Relaxed structures: LiSbO2

In LiSbO2, every Sb atom was replaced by P, As or Bi. Each began in the structure of LiSbO2, and the atoms and the lattice relaxed within its symmetry.

LiSbO2 (P3m1), unstable to distortion according to a learned potential, relaxed in PBE+D3(BJ):
{"group": "P3m1", "cell": {"a": 3.841, "c": 4.681}, "sites": [["Li", "1b", "1/3", "2/3", 0.9518], ["O", "1b", "1/3", "2/3", 0.4461], ["O", "1c", "2/3", "1/3", 0.8882], ["Sb", "1c", "2/3", "1/3", 0.4689]]}

LiAsO2 (P3m1), held on the lattice of LiSbO2, relaxed in PBE+D3(BJ):
{"group": "P3m1", "cell": {"a": 3.842, "c": 4.678}, "sites": [["As", "1c", "2/3", "1/3", 0.4915], ["Li", "1b", "1/3", "2/3", 0.9639], ["O", "1b", "1/3", "2/3", 0.44], ["O", "1c", "2/3", "1/3", 0.8596]]}
